Ca4MgNbO6 (C2/m)

Ca4MgNbO6 was modelled from Mg5VO6 (C2/m) by replacing V by Nb, then replacing 80% of the Mg by Ca in an ordered pattern.

The geometry is from r2SCAN (VASP, 520 eV cutoff) under symmetry constraints. Single-point runs followed with OFR2 (VASP). Values from PBEsol (Quantum ESPRESSO) and the machine-learned potential SevenNet-0 follow a separate relaxation.

Computing times, on virtual CPUs of a shared Intel Xeon server
Method | k-points | One run
r2SCAN (VASP) | 8×8×7 | not given
PBEsol (Quantum ESPRESSO) | 8×8×7 | 2.8 min on 16 CPUs
OFR2 (VASP) | 8×8×7 | not given
SevenNet-0 | n/a | under 1 s on 1 CPU
One run is the wall time to compute the 12-atom cell from scratch, at fixed geometry with those k-points, plus any analysis of its bands, orbitals and charges, which differs between methods.

OFR2 is an orbital-free form of r2SCAN, made for metals, which takes the density's Laplacian in place of the kinetic energy density. The density of states is a broadened average over interpolated bands, and can be 20% or more from the value at the Fermi level itself.

{"space_group": "C2/m (No. 12)", "abc_angstrom": [5.751, 9.622, 5.76], "angles": [90, 108.71, 90], "sites": [["O", "4i", 0.2686, 0, 0.7284], ["O", "8j", 0.2291, 0.1459, 0.2293], ["Mg", "2a", 0, 0, 0], ["Ca", "4g", 0, 0.3314, 0], ["Ca", "4h", 0, 0.1756, 0.5], ["Nb", "2d", 0, 0.5, 0.5]]}

Property | Method and value
Formation energy (eV/atom) | r2SCAN gives −2.789, PBEsol gives −2.641, SevenNet-0 gives −2.528
Volume per atom (Å³) | r2SCAN gives 12.58, PBEsol gives 12.18, SevenNet-0 gives 12.73
Bulk modulus (GPa) | SevenNet-0 gives 110
Density of states within 0.4 eV of E_F (states/eV per atom) | r2SCAN gives 0.36, PBEsol gives 0.48, OFR2 gives 0.40

It has no band gap in r2SCAN, and the states at the Fermi level are mainly Nb d. PBEsol+DMFT in the program w2dynamics has no result, as its moments came out too far above those with which the cell was relaxed.

At 0 K, SevenNet-0 finds it unstable, with imaginary vibration at the zone centre (down to 76i cm⁻¹). Its r2SCAN energy of mixing from Mg5NbO6 and Ca5NbO6 in the C2/m structure is +17 meV/atom.